Trigonal Co2RuSi6 from first principles

Co2RuSi6 was built from Co2NiSi6 (P-3m1; itself made from CoSi2 by substitution) by replacing Ni by Ru.

How was it computed?
PBEsol: plane-wave DFT (GPAW), gave the structure
MACE-MPA-0: machine-learned potential, relaxed for itself
PBE: plane-wave DFT (VASP), relaxed for itself

Computing times, on virtual CPUs of a shared server
Method | k-points | One run
PBEsol (GPAW) | 9×9×3 | 92 s on 2 CPUs
PBE (VASP) | 9×9×3 | not given
MS2 (VASP) | 9×9×3 | not given
MACE-MPA-0 | n/a | under 1 s on 1 CPU
One run is the wall time to compute the 9-atom cell from scratch, at fixed geometry with those k-points, plus any analysis of its bands, orbitals and charges, which differs between methods.

A machine-learned potential finds that this structure, once disturbed, distorts and gains at least 19 meV per atom. The density of states is a broadened average over interpolated bands, and can be 20% or more from the value at the Fermi level itself. The properties listed below are for a state with no moment on Co.

What does the calculation predict?
Method | Formation energy (eV/atom) | Volume per atom (Å³) | Bulk modulus (GPa) | Density of states at E_F (states/eV per atom)
PBEsol | −0.479 | 13.31 | n/a | 0.36
MACE-MPA-0 | −0.406 | 13.69 | 173 | n/a
PBE | −0.394 | 13.57 | n/a | 0.37

It has no band gap in PBEsol, and the states at the Fermi level are mainly Co d, Ru d and Si p.

What is known of its stability?
At 0 K, MACE-MPA-0 finds it unstable, with imaginary vibration in a supercell of 36 atoms (down to 110i cm⁻¹).

Where are the atoms?
The crystal is trigonal (P-3m1). Its primitive cell in extended XYZ format, in Å:
9
Lattice="1.8908 -3.275 0 1.8908 3.275 0 0 0 9.6732" pbc="T T T"
Si 0 0 2.522
Si 1.891 1.092 1.064
Si 1.891 1.092 5.609
Si 1.891 -1.092 4.064
Si 1.891 -1.092 8.609
Si 0 0 7.151
Co 1.891 1.092 3.307
Co 1.891 -1.092 6.366
Ru 0 0 0